Sc2S2Te (Immm)

The starting structure is a calculated one, made by putting other elements into a structure from the Materials Project or the Crystallography Open Database and relaxing it with the learned potential PET-OMat.

We optimised the atoms and lattice with plane-wave HSE06 in our DFT code, keeping the symmetry. We then ran r2SCAN+SOC (our DFT code) on the result. For comparison we relaxed it with r2SCAN (our DFT code) and the machine-learned potential MACE-MPA-0.

Computing times, on virtual CPUs of a shared AMD EPYC server
Method | k-points | One run
HSE06 (our DFT code) | 7×7×7 | 48 s on 4 CPUs
HSE06 (VASP) | 4×4×4 | not given
r2SCAN (our DFT code) | 7×7×7 | 40 s on 1 CPU
r2SCAN+SOC (our DFT code) | 7×7×7 | 89 s on 1 CPU
HISS (our DFT code) | 4×4×4 | 54 s on 1 CPU
MACE-MPA-0 | n/a | under 1 s on 1 CPU
One run is the wall time to compute the 5-atom cell from scratch, at fixed geometry with those k-points, plus any analysis of its bands, orbitals and charges, which differs between methods. Semilocal runs correct the energies, forces and stresses of HSE06 (VASP) for a coarse k-mesh, and a single run's time leaves them out.

The formation energy's elemental references include the S8 molecule.

The crystal is orthorhombic (Immm). Its primitive cell in fractional coordinates:
a, b, c = 3.907, 5.084, 7.085 Å; α, β, γ = 111.03°, 106.01°, 90°
S 0.1983 0.6983 0.3967
S 0.8017 0.3017 0.6033
Sc 0.8302 0.8302 0.6604
Sc 0.1698 0.1698 0.3396
Te 0.5 0 0

Sc has 4 S at 2.57 and 2 Te at 2.90 Å.

Property | HSE06 | r2SCAN | r2SCAN+SOC | MACE-MPA-0
Band gap (eV) | 1.62 | 1.12 | 1.07 | n/a
Formation energy (eV/atom) | −1.917 | −1.956 | n/a | −1.678
Volume per atom (Å³) | 25.10 | 25.18 | n/a | 25.40
Bulk modulus (GPa) | n/a | n/a | n/a | 43
Harmonic-mean electron mass (m_e) | n/a | 0.719 | 0.757 | n/a
Harmonic-mean hole mass (m_e) | n/a | 0.29 | 0.30 | n/a

In HSE06 the gap is indirect; the valence edge is mainly Te p and S p. PBEsol in our DFT code disagrees on the band gap, giving 0.50 eV.

At 0 K, PBEsol in our DFT code finds no imaginary vibration at the zone centre.